Relaxed structures: PdCrO2

In PdCrO2, every Pd atom was replaced by Cu or Pt. Each began in the structure of PdCrO2, and the atoms and the lattice relaxed within its symmetry.

PdCrO2 (R-3m), spin-polarized, not the ground state, relaxed in LDA (SIESTA):
{"group": "R-3m", "cell": {"a": 2.876, "c": 17.855}, "sites": [["Cr", "3b", 0, 0, 0.5], ["O", "6c", 0, 0, 0.1114], ["Pd", "3a", 0, 0, 0]]}

CuCrO2 (R-3m), spin-polarized, not the ground state, relaxed in PBE (VASP):
{"group": "R-3m", "cell": {"a": 3.014, "c": 17.154}, "sites": [["Cr", "3b", 0, 0, 0.5], ["Cu", "3a", 0, 0, 0], ["O", "6c", 0, 0, 0.1085]]}

CuCrO2 (R-3m), spin-polarized, not the ground state, relaxed in LDA (SIESTA):
{"group": "R-3m", "cell": {"a": 2.917, "c": 16.869}, "sites": [["Cr", "3b", 0, 0, 0.5], ["Cu", "3a", 0, 0, 0], ["O", "6c", 0, 0, 0.1081]]}

PtCrO2 (R-3m), spin-polarized, not the ground state, relaxed in PBE (VASP):
{"group": "R-3m", "cell": {"a": 2.952, "c": 18.251}, "sites": [["Cr", "3b", 0, 0, 0.5], ["O", "6c", 0, 0, 0.1112], ["Pt", "3a", 0, 0, 0]]}

PtCrO2 (R-3m), spin-polarized, not the ground state, relaxed in LDA (SIESTA):
{"group": "R-3m", "cell": {"a": 2.869, "c": 17.958}, "sites": [["Cr", "3b", 0, 0, 0.5], ["O", "6c", 0, 0, 0.1108], ["Pt", "3a", 0, 0, 0]]}

CuCrO2 (R-3m), held on the lattice of PdCrO2, spin-polarized, relaxed in PBE (VASP):
{"group": "R-3m", "cell": {"a": 2.973, "c": 18.124}, "sites": [["Cr", "3b", 0, 0, 0.5], ["Cu", "3a", 0, 0, 0], ["O", "6c", 0, 0, 0.1077]]}

CuCrO2 (R-3m), held on the lattice of PdCrO2, spin-polarized, relaxed in LDA (SIESTA):
{"group": "R-3m", "cell": {"a": 2.876, "c": 17.855}, "sites": [["Cr", "3b", 0, 0, 0.5], ["Cu", "3a", 0, 0, 0], ["O", "6c", 0, 0, 0.1073]]}
